Relaxed structures: Zr2CN

Biaxial strain was applied to Zr2CN in the (001) plane. Positive strain is tensile. Indices refer to the conventional cell of the ordered crystal (C2/m). On the cubic axes of the simpler crystal in which C and N aren't told apart, (001) is of the type {311}. The atoms and the rest of the lattice relaxed, so that the only stress is the imposed one.

Zr2CN (C2/m), relaxed in PBE (VASP):
{"group": "C2/m", "cell": {"a": 10.919, "b": 3.293, "c": 5.699, "beta": 100.02}, "sites": [["C", "4i", 0.126, 0.5, 0.8732], ["N", "4i", 0.1232, 0, 0.3769], ["Zr", "2a", 0, 0, 0], ["Zr", "2d", 0, 0.5, 0.5], ["Zr", "4i", 0.2494, 0, 0.7517]]}

Zr2CN (C2/m), relaxed in AM05 (SIESTA):
{"group": "C2/m", "cell": {"a": 10.828, "b": 3.266, "c": 5.652, "beta": 100.01}, "sites": [["C", "4i", 0.1259, 0.5, 0.8733], ["N", "4i", 0.1233, 0, 0.3767], ["Zr", "2a", 0, 0, 0], ["Zr", "2d", 0, 0.5, 0.5], ["Zr", "4i", 0.2496, 0, 0.7512]]}

Zr2CN (C2/m), +1.2% biaxial strain in the (001) plane, relaxed in PBE (VASP):
{"group": "C2/m", "cell": {"a": 11.05, "b": 3.333, "c": 5.667, "beta": 100.1}, "sites": [["C", "4i", 0.1261, 0.5, 0.8734], ["N", "4i", 0.123, 0, 0.3767], ["Zr", "2a", 0, 0, 0], ["Zr", "2d", 0, 0.5, 0.5], ["Zr", "4i", 0.2488, 0, 0.7515]]}

Zr2CN (C2/m), +1.2% biaxial strain in the (001) plane, relaxed in r2SCAN (VASP):
{"group": "C2/m", "cell": {"a": 11.04, "b": 3.33, "c": 5.664, "beta": 100.12}, "sites": [["C", "4i", 0.1262, 0.5, 0.8732], ["N", "4i", 0.1229, 0, 0.377], ["Zr", "2a", 0, 0, 0], ["Zr", "2d", 0, 0.5, 0.5], ["Zr", "4i", 0.2487, 0, 0.7518]]}

Zr2CN (C2/m), +1.2% biaxial strain in the (001) plane, relaxed in AM05 (SIESTA):
{"group": "C2/m", "cell": {"a": 10.958, "b": 3.305, "c": 5.619, "beta": 100.05}, "sites": [["C", "4i", 0.1261, 0.5, 0.8735], ["N", "4i", 0.1231, 0, 0.3766], ["Zr", "2a", 0, 0, 0], ["Zr", "2d", 0, 0.5, 0.5], ["Zr", "4i", 0.249, 0, 0.751]]}

Zr2CN (C2/m), +2.4% biaxial strain in the (001) plane, relaxed in PBE (VASP):
{"group": "C2/m", "cell": {"a": 11.181, "b": 3.372, "c": 5.637, "beta": 100.24}, "sites": [["C", "4i", 0.1263, 0.5, 0.8735], ["N", "4i", 0.1226, 0, 0.3767], ["Zr", "2a", 0, 0, 0], ["Zr", "2d", 0, 0.5, 0.5], ["Zr", "4i", 0.2481, 0, 0.7513]]}

Zr2CN (C2/m), +2.4% biaxial strain in the (001) plane, relaxed in r2SCAN (VASP):
{"group": "C2/m", "cell": {"a": 11.171, "b": 3.369, "c": 5.635, "beta": 100.27}, "sites": [["C", "4i", 0.1264, 0.5, 0.8733], ["N", "4i", 0.1226, 0, 0.3769], ["Zr", "2a", 0, 0, 0], ["Zr", "2d", 0, 0.5, 0.5], ["Zr", "4i", 0.248, 0, 0.7516]]}

Zr2CN (C2/m), +2.4% biaxial strain in the (001) plane, relaxed in AM05 (SIESTA):
{"group": "C2/m", "cell": {"a": 11.088, "b": 3.344, "c": 5.589, "beta": 100.13}, "sites": [["C", "4i", 0.1262, 0.5, 0.8736], ["N", "4i", 0.1228, 0, 0.3765], ["Zr", "2a", 0, 0, 0], ["Zr", "2d", 0, 0.5, 0.5], ["Zr", "4i", 0.2484, 0, 0.7508]]}

Zr2CN (C2/m), +3.6% biaxial strain in the (001) plane, relaxed in PBE (VASP):
{"group": "C2/m", "cell": {"a": 11.312, "b": 3.412, "c": 5.61, "beta": 100.42}, "sites": [["C", "4i", 0.1265, 0.5, 0.8736], ["N", "4i", 0.1222, 0, 0.3767], ["Zr", "2a", 0, 0, 0], ["Zr", "2d", 0, 0.5, 0.5], ["Zr", "4i", 0.2472, 0, 0.7511]]}

Zr2CN (C2/m), +3.6% biaxial strain in the (001) plane, relaxed in r2SCAN (VASP):
{"group": "C2/m", "cell": {"a": 11.302, "b": 3.409, "c": 5.608, "beta": 100.48}, "sites": [["C", "4i", 0.1266, 0.5, 0.8734], ["N", "4i", 0.1221, 0, 0.3769], ["Zr", "2a", 0, 0, 0], ["Zr", "2d", 0, 0.5, 0.5], ["Zr", "4i", 0.2471, 0, 0.7514]]}

Zr2CN (C2/m), +3.6% biaxial strain in the (001) plane, relaxed in AM05 (SIESTA):
{"group": "C2/m", "cell": {"a": 11.218, "b": 3.384, "c": 5.561, "beta": 100.26}, "sites": [["C", "4i", 0.1264, 0.5, 0.8736], ["N", "4i", 0.1224, 0, 0.3765], ["Zr", "2a", 0, 0, 0], ["Zr", "2d", 0, 0.5, 0.5], ["Zr", "4i", 0.2477, 0, 0.7507]]}

Zr2CN (C2/m), +3.6% biaxial strain in the (001) plane, other dimensions held, relaxed in PBE (VASP):
{"group": "C2/m", "cell": {"a": 11.312, "b": 3.412, "c": 5.706, "beta": 100.37}, "sites": [["C", "4i", 0.1264, 0.5, 0.8734], ["N", "4i", 0.1223, 0, 0.3771], ["Zr", "2a", 0, 0, 0], ["Zr", "2d", 0, 0.5, 0.5], ["Zr", "4i", 0.2473, 0, 0.7519]]}

Zr2CN (C2/m), +3.6% biaxial strain in the (001) plane, other dimensions held, relaxed in r2SCAN (VASP):
{"group": "C2/m", "cell": {"a": 11.302, "b": 3.409, "c": 5.702, "beta": 100.37}, "sites": [["C", "4i", 0.1265, 0.5, 0.8732], ["N", "4i", 0.1222, 0, 0.3773], ["Zr", "2a", 0, 0, 0], ["Zr", "2d", 0, 0.5, 0.5], ["Zr", "4i", 0.2472, 0, 0.7522]]}

Zr2CN (C2/m), +3.6% biaxial strain in the (001) plane, other dimensions held, relaxed in AM05 (SIESTA):
{"group": "C2/m", "cell": {"a": 11.218, "b": 3.384, "c": 5.659, "beta": 100.36}, "sites": [["C", "4i", 0.1263, 0.5, 0.8735], ["N", "4i", 0.1225, 0, 0.3769], ["Zr", "2a", 0, 0, 0], ["Zr", "2d", 0, 0.5, 0.5], ["Zr", "4i", 0.2477, 0, 0.7514]]}
